Cd2Be4SOTe4 (C2)

This crystal was built from CdZn2STe2 (Imm2; itself made from ZnTe by substitution) by replacing 50% of the S by O in an ordered pattern, then replacing Zn by Be.

Our DFT code relaxed the cell in r2SCAN, with our DFT code's soft PAW datasets, plane waves to 500 eV, Gaussian smearing of 0.02 eV. That geometry also served for the hybrid HSE06 (VASP).

Computing times, on virtual CPUs of a shared AMD EPYC server
Method | k-points | One run
r2SCAN (our DFT code) | 4×4×4 | 78 s on 1 CPU
mBJ (VASP) | 4×4×4 | not given
M05-2X (VASP) | 2×2×2 | not given
HSE06 (VASP) | 2×2×2 | not given
One run is the wall time to compute the 12-atom cell from scratch, at fixed geometry with those k-points, plus any analysis of its bands, orbitals and charges, which differs between methods.

A machine-learned potential finds that this structure, once disturbed, distorts and gains at least 28 meV per atom. Spin-orbit coupling is left out of the properties listed below, though the crystal holds Te. The formation energy's elemental references include the S8 molecule.

data_Cd2Be4SOTe4
_symmetry_space_group_name_H-M 'C2'
_symmetry_Int_Tables_number 5
_cell_length_a 5.646
_cell_length_b 16.735
_cell_length_c 5.625
_cell_angle_alpha 90
_cell_angle_beta 90.07
_cell_angle_gamma 90
loop_
_atom_site_label
_atom_site_fract_x
_atom_site_fract_y
_atom_site_fract_z
O1 0 0.1379 0
S1 0 0.6447 0.5
Be1 0.1728 0.0932 0.1739
Be2 0.2408 0.4282 0.2653
Cd1 0.2445 0.7291 0.2394
Te1 0 0.5124 0
Te2 0 0.0137 0.5
Te3 0 0.8502 0
Te4 0 0.3402 0.5

At 0 K, r2SCAN finds it unstable, with imaginary vibration at the zone centre (down to 234i cm⁻¹).

Property | Method and value
Band gap (eV) | r2SCAN gives 1.19, HSE06 gives 1.59
Formation energy (eV/atom) | r2SCAN gives −0.663
Volume per atom (Å³) | r2SCAN gives 22.15
Harmonic-mean electron mass (m_e) | r2SCAN gives 0.232

In r2SCAN the gap is direct; the valence edge is mainly Te p. M05-2X typically makes a semiconductor's gap 2.1 eV too wide. The hybrid M05-2X in the program VASP disagrees on the band gap, giving 3.80 eV. AK13 in the program VASP disagrees on the harmonic-mean electron mass, giving 0.459 m_e. The machine-learned potential SevenNet-0+D3(BJ) has no result, as it relaxes the crystal to another structure.